Relaxed structures: Sn2GeSiO8

Films of Sn2GeSiO8 were cut with (010) or (100) faces. Each has the bulk's composition, and bare surfaces. Indices refer to the conventional cell of the ordered crystal (Imm2). On the tetragonal axes of the simpler crystal in which Si and Ge aren't told apart, (010) is of the type {100} and (100) is of the type {100}. The in-plane lattice was held at the bulk's, and all atoms relaxed.

Sn2GeSiO8 (Imm2), relaxed in HSE06:
{"group": "Imm2", "cell": {"a": 6.417, "b": 6.449, "c": 5.956}, "sites": [["Ge", "2a", 0, 0, 0.7526], ["O", "4c", 0.1849, 0.5, 0.7202], ["O", "4c", 0.188, 0.5, 0.2787], ["O", "4d", 0, 0.1919, 0.9823], ["O", "4d", 0, 0.198, 0.5163], ["Si", "2b", 0, 0.5, 0.5033], ["Sn", "2a", 0, 0, 0.2495], ["Sn", "2b", 0, 0.5, 0.9997]]}

The (010) surface of Sn2GeSiO8 (Imm2), 9.7 Å film, relaxed in HSE06:
36
Lattice="5.9566 0 0 0 6.4172 0 0 0 22.0433" pbc="T T F"
O 2.908 3.209 6.413
O 5.749 3.209 6.66
Ge 4.245 3.209 7.522
O 1.652 1.134 7.645
O 1.652 5.284 7.645
O 4.241 1.16 7.693
O 4.241 5.257 7.693
Sn 5.92 0 7.806
Sn 1.438 3.209 7.76
Si 2.942 0 8.012
O 3.13 3.209 8.983
O 0.11 3.209 9.278
O 2.926 0 9.728
O 0.148 0 9.762
Ge 1.506 0 11.022
Sn 4.537 0 11.022
O 1.5 1.913 11.022
O 4.696 1.986 11.022
Si 0.111 3.209 11.022
Sn 3.088 3.209 11.022
O 4.696 4.431 11.022
O 1.5 4.504 11.022
O 0.148 0 12.281
O 2.926 0 12.315
O 0.11 3.209 12.765
O 3.13 3.209 13.061
Si 2.942 0 14.031
Sn 5.92 0 14.237
Sn 1.438 3.209 14.283
O 1.652 1.134 14.398
O 4.241 1.16 14.351
O 1.652 5.284 14.398
O 4.241 5.257 14.351
Ge 4.245 3.209 14.522
O 5.749 3.209 15.384
O 2.908 3.209 15.631

The (010) surface of Sn2GeSiO8 (Imm2), 9.7 Å film, relaxed in PBEsol:
36
Lattice="5.999 0 0 0 6.4373 0 0 0 22.0433" pbc="T T F"
O 3.042 3.219 6.452
O 5.824 3.219 6.604
O 1.69 1.139 7.624
Ge 4.375 3.219 7.626
O 1.69 5.299 7.624
O 4.29 1.168 7.728
Sn 1.482 3.219 7.705
O 4.29 5.269 7.728
Sn 5.982 0 7.787
Si 2.979 0 8.014
O 3.108 3.219 9.013
O 0.015 3.219 9.199
O 2.916 0 9.74
O 0.13 0 9.757
Ge 1.481 0 11.022
Sn 4.548 0 11.022
O 1.421 1.944 11.022
O 4.694 1.999 11.022
Si 0.046 3.219 11.022
Sn 3.048 3.219 11.022
O 4.694 4.438 11.022
O 1.421 4.494 11.022
O 0.13 0 12.286
O 2.916 0 12.303
O 0.015 3.219 12.844
O 3.108 3.219 13.03
Si 2.979 0 14.03
Sn 5.982 0 14.256
O 4.29 1.168 14.315
Sn 1.482 3.219 14.338
O 4.29 5.269 14.315
O 1.69 1.139 14.419
Ge 4.375 3.219 14.418
O 1.69 5.299 14.419
O 5.824 3.219 15.439
O 3.042 3.219 15.591

The (010) surface of Sn2GeSiO8 (Imm2), 9.7 Å film, relaxed in r2SCAN:
36
Lattice="5.9781 0 0 0 6.4198 0 0 0 22.0433" pbc="T T F"
O 2.944 3.21 6.417
O 5.776 3.21 6.643
Ge 4.281 3.21 7.541
O 1.668 1.137 7.643
O 1.668 5.283 7.643
O 4.259 1.165 7.704
Sn 1.449 3.21 7.749
O 4.259 5.255 7.704
Sn 5.947 0 7.796
Si 2.957 0 8.016
O 3.131 3.21 8.991
O 0.088 3.21 9.262
O 2.93 0 9.731
O 0.146 0 9.759
Ge 1.502 0 11.022
Sn 4.55 0 11.022
O 1.484 1.918 11.022
O 4.706 1.989 11.022
Si 0.095 3.21 11.022
Sn 3.085 3.21 11.022
O 4.706 4.431 11.022
O 1.484 4.502 11.022
O 0.146 0 12.285
O 2.93 0 12.313
O 0.088 3.21 12.781
O 3.131 3.21 13.053
Si 2.957 0 14.027
Sn 5.947 0 14.247
O 4.259 1.165 14.339
Sn 1.449 3.21 14.295
O 4.259 5.255 14.339
O 1.668 1.137 14.401
O 1.668 5.283 14.401
Ge 4.281 3.21 14.502
O 5.776 3.21 15.4
O 2.944 3.21 15.626

The (100) surface of Sn2GeSiO8 (Imm2), 9.7 Å film, relaxed in HSE06:
36
Lattice="5.9566 0 0 0 6.4488 0 0 0 21.859" pbc="T T F"
O 4.476 0 6.362
O 1.161 0 6.64
Si 5.697 0 7.431
O 3.045 2.052 7.452
O 3.045 4.397 7.452
Sn 2.908 0 7.594
O 5.787 1.997 7.603
O 5.787 4.452 7.603
Sn 1.435 3.224 7.755
Ge 4.415 3.224 7.884
O 4.683 0 8.824
O 1.624 0 9.127
O 1.733 3.224 9.722
O 4.36 3.224 9.704
Ge 1.644 0 10.929
Sn 4.579 0 10.929
O 0.179 1.261 10.929
O 3.072 1.382 10.929
Sn 0.086 3.224 10.929
Si 3.029 3.224 10.929
O 3.072 5.067 10.929
O 0.179 5.187 10.929
O 1.733 3.224 12.136
O 4.36 3.224 12.155
O 1.624 0 12.732
O 4.683 0 13.035
Ge 4.415 3.224 13.975
Sn 1.435 3.224 14.104
Sn 2.908 0 14.265
O 5.787 1.997 14.256
O 5.787 4.452 14.256
Si 5.697 0 14.428
O 3.045 2.052 14.407
O 3.045 4.397 14.407
O 1.161 0 15.219
O 4.476 0 15.497

The (100) surface of Sn2GeSiO8 (Imm2), 9.7 Å film, relaxed in PBEsol:
36
Lattice="5.999 0 0 0 6.4696 0 0 0 21.859" pbc="T T F"
O 4.568 0 6.392
O 1.193 0 6.603
O 3.086 2.056 7.425
O 3.086 4.413 7.425
Si 5.798 0 7.491
Sn 2.947 0 7.579
O 5.848 1.992 7.629
O 5.848 4.478 7.629
Sn 1.462 3.235 7.743
Ge 4.461 3.235 7.882
O 4.691 0 8.851
O 1.55 0 9.077
O 1.738 3.235 9.722
O 4.366 3.235 9.712
Ge 1.618 0 10.929
Sn 4.579 0 10.929
O 0.157 1.266 10.929
O 3.046 1.373 10.929
Sn 0.072 3.235 10.929
Si 3.027 3.235 10.929
O 3.046 5.096 10.929
O 0.157 5.204 10.929
O 1.738 3.235 12.137
O 4.366 3.235 12.147
O 1.55 0 12.782
O 4.691 0 13.008
Ge 4.461 3.235 13.977
Sn 1.462 3.235 14.116
O 5.848 1.992 14.23
O 5.848 4.478 14.23
Sn 2.947 0 14.28
Si 5.798 0 14.368
O 3.086 2.056 14.434
O 3.086 4.413 14.434
O 1.193 0 15.256
O 4.568 0 15.467

The (100) surface of Sn2GeSiO8 (Imm2), 9.7 Å film, relaxed in r2SCAN:
36
Lattice="5.9781 0 0 0 6.454 0 0 0 21.859" pbc="T T F"
O 4.5 0 6.36
O 1.167 0 6.633
Si 5.723 0 7.433
O 3.062 2.051 7.448
O 3.062 4.403 7.448
Sn 2.921 0 7.592
O 5.809 1.992 7.608
O 5.809 4.462 7.608
Sn 1.443 3.227 7.747
Ge 4.433 3.227 7.884
O 4.696 0 8.827
O 1.616 0 9.121
O 1.741 3.227 9.72
O 4.372 3.227 9.704
Ge 1.645 0 10.929
Sn 4.591 0 10.929
O 0.178 1.262 10.929
O 3.076 1.383 10.929
Sn 0.086 3.227 10.929
Si 3.035 3.227 10.929
O 3.076 5.071 10.929
O 0.178 5.192 10.929
O 1.741 3.227 12.139
O 4.372 3.227 12.155
O 1.616 0 12.738
O 4.696 0 13.032
Ge 4.433 3.227 13.975
Sn 1.443 3.227 14.112
Sn 2.921 0 14.266
O 5.809 1.992 14.251
O 5.809 4.462 14.251
Si 5.723 0 14.426
O 3.062 2.051 14.411
O 3.062 4.403 14.411
O 1.167 0 15.226
O 4.5 0 15.499
